Relaxed structures: Pb3STe2

A uniaxial stress strained Pb3STe2 along [001]. Positive strain is tensile. The atoms and the rest of the lattice relaxed, so that the only stress is the imposed one.

Pb3STe2 (I4/mmm), -2.4% uniaxial strain along [001], relaxed in PBEsol (VASP):
{"group": "I4/mmm", "cell": {"a": 4.458, "c": 18.308}, "sites": [["Pb", "2b", 0, 0, 0.5], ["Pb", "4e", 0, 0, 0.156], ["S", "2a", 0, 0, 0], ["Te", "4e", 0, 0, 0.3298]]}

Pb3STe2 (I4/mmm), -1.2% uniaxial strain along [001], relaxed in PBEsol (VASP):
{"group": "I4/mmm", "cell": {"a": 4.455, "c": 18.533}, "sites": [["Pb", "2b", 0, 0, 0.5], ["Pb", "4e", 0, 0, 0.1558], ["S", "2a", 0, 0, 0], ["Te", "4e", 0, 0, 0.33]]}

Pb3STe2 (I4/mmm), +1.2% uniaxial strain along [001], relaxed in PBEsol (VASP):
{"group": "I4/mmm", "cell": {"a": 4.447, "c": 18.983}, "sites": [["Pb", "2b", 0, 0, 0.5], ["Pb", "4e", 0, 0, 0.1551], ["S", "2a", 0, 0, 0], ["Te", "4e", 0, 0, 0.3305]]}

Pb3STe2 (I4/mmm), +2.4% uniaxial strain along [001], relaxed in PBEsol (VASP):
{"group": "I4/mmm", "cell": {"a": 4.443, "c": 19.208}, "sites": [["Pb", "2b", 0, 0, 0.5], ["Pb", "4e", 0, 0, 0.1545], ["S", "2a", 0, 0, 0], ["Te", "4e", 0, 0, 0.3309]]}

Pb3STe2 (I4/mmm), +2.4% uniaxial strain along [001], other dimensions held, relaxed in PBEsol (VASP):
{"group": "I4/mmm", "cell": {"a": 4.451, "c": 19.208}, "sites": [["Pb", "2b", 0, 0, 0.5], ["Pb", "4e", 0, 0, 0.1546], ["S", "2a", 0, 0, 0], ["Te", "4e", 0, 0, 0.331]]}
